Relaxed structures: TiCu

The amount of Zr in TiCu was varied, by putting it in place of one Ti atom (site 3 of 3) in cells of 36, 24 and 12 atoms. In each cell the atoms and the lattice relaxed.

Zr substituting for Ti (site 3 of 3) in TiCu (Amm2), 5.56% Zr, relaxed in PBE (VASP):
{"group": "Imm2", "cell": {"a": 8.289, "b": 8.961, "c": 14.341}, "sites": [["Cu", "2a", 0, 0, 0.4465], ["Cu", "2b", 0, 0.5, 0.4444], ["Cu", "4c", 0.1678, 0.5, 0.9456], ["Cu", "4c", 0.1761, 0, 0.9424], ["Cu", "4d", 0, 0.2486, 0.8954], ["Cu", "4d", 0, 0.2493, 0.5459], ["Cu", "8e", 0.1658, 0.2499, 0.3935], ["Cu", "8e", 0.1723, 0.2545, 0.0452], ["Ti", "2a", 0, 0, 0.7873], ["Ti", "2b", 0, 0.5, 0.1057], ["Ti", "2b", 0, 0.5, 0.7875], ["Ti", "4c", 0.1602, 0.5, 0.608], ["Ti", "4c", 0.1659, 0, 0.6085], ["Ti", "4c", 0.1659, 0.5, 0.2846], ["Ti", "4c", 0.1674, 0, 0.2877], ["Ti", "4d", 0, 0.2535, 0.2236], ["Ti", "8e", 0.1666, 0.2503, 0.7219], ["Zr", "2a", 0, 0, 0.1032]]}

Zr substituting for Ti (site 3 of 3) in TiCu (Amm2), 8.33% Zr, relaxed in PBE (VASP):
24
Lattice="4.4814 5.5459 0.0054 -4.4814 5.5459 0.0054 0 -1.3798 7.1826" pbc="T T T"
Ti 0 1.461 0.844
Ti 0 6.873 0.84
Ti 0 4.166 0.89
Zr 0 9.719 0.911
Cu -2.211 2.737 1.752
Cu 2.211 2.737 1.752
Cu -2.21 5.589 1.751
Cu 2.21 5.589 1.751
Cu 0 0.098 3.205
Cu 0 2.785 3.203
Cu 0 5.544 3.193
Cu 0 8.234 3.218
Cu -2.253 4.165 3.892
Cu 2.253 4.165 3.892
Cu -2.239 6.926 3.941
Cu 2.239 6.926 3.941
Ti 0 9.721 5.428
Ti 0 1.399 5.482
Ti 0 4.172 5.459
Ti 0 6.909 5.479
Ti -2.203 2.776 6.352
Ti 2.203 2.776 6.352
Ti -2.247 5.54 6.398
Ti 2.247 5.54 6.398

Zr substituting for Ti (site 3 of 3) in TiCu (Amm2), 16.7% Zr, relaxed in PBE (VASP):
12
Lattice="4.4791 2.8002 0.0305 -4.4791 2.8002 0.0305 0 -1.3244 7.2303" pbc="T T T"
Ti 0 1.482 0.903
Zr 0 4.287 0.929
Cu -2.236 2.842 1.816
Cu 2.236 2.842 1.816
Cu 0 0.105 3.256
Cu 0 2.804 3.274
Cu -2.248 1.403 3.954
Cu 2.248 1.403 3.954
Ti 0 1.465 5.529
Ti 0 4.243 5.51
Ti -2.285 2.79 6.419
Ti 2.285 2.79 6.419
